Relaxed structures: NbMn

Films of NbMn with (10-10) faces were cut to different thicknesses. Each has the bulk's composition, and bare surfaces. The in-plane lattice was held at the bulk's, and all atoms relaxed.

The (10-10) surface of NbMn (R-3m), 3.5 Å film, relaxed in PBE (GPAW) (doubtful):
8
Lattice="11.6261 0 0 0 2.9813 0 0 0 15.5882" pbc="T T F"
Nb 4.563 1.491 6.732
Mn 2.302 0 6.825
Mn 9.585 1.491 7.124
Nb 7.157 0 7.722
Nb 0.594 1.491 7.866
Mn 9.792 0 8.464
Mn 5.449 1.491 8.763
Nb 3.187 0 8.856

The (10-10) surface of NbMn (R-3m), 4.3 Å film, relaxed in PBE (GPAW) (doubtful):
10
Lattice="11.6261 0 0 0 2.9813 0 0 0 16.451" pbc="T T F"
Mn 9.01 1.491 6.265
Nb 7.141 0 6.644
Nb 3.553 1.491 7.443
Mn 9.691 0 7.887
Nb 0 1.491 8.225
Mn 5.813 1.491 8.225
Mn 1.935 0 8.564
Nb 8.073 1.491 9.008
Nb 4.485 0 9.807
Mn 2.616 1.491 10.186

The (10-10) surface of NbMn (R-3m), 5.2 Å film, relaxed in PBE (GPAW) (doubtful):
12
Lattice="11.6261 0 0 0 2.9813 0 0 0 17.3137" pbc="T T F"
Mn 8.119 1.491 6.62
Nb 0.023 1.491 7.242
Mn 9.627 0 7.379
Nb 4.044 1.491 7.554
Mn 2.071 0 7.773
Nb 6.642 0 7.972
Nb 8.859 1.491 9.342
Mn 1.805 1.491 9.541
Nb 11.457 0 9.76
Mn 5.874 1.491 9.934
Nb 3.853 0 10.072
Mn 7.382 0 10.693

The (10-10) surface of NbMn (R-3m), 6.0 Å film, relaxed in PBE (GPAW) (doubtful):
14
Lattice="11.6261 0 0 0 2.9813 0 0 0 18.1765" pbc="T T F"
Nb 3.728 1.491 6.564
Nb 7.401 0 7.296
Mn 9.313 1.491 7.316
Mn 2.027 0 7.566
Nb 0.078 1.491 8.28
Mn 5.683 1.491 8.266
Nb 3.875 0 9.088
Mn 9.688 0 9.088
Mn 2.068 1.491 9.911
Nb 7.673 1.491 9.896
Mn 5.723 0 10.61
Nb 0.349 0 10.88
Mn 10.064 1.491 10.86
Nb 4.022 1.491 11.612
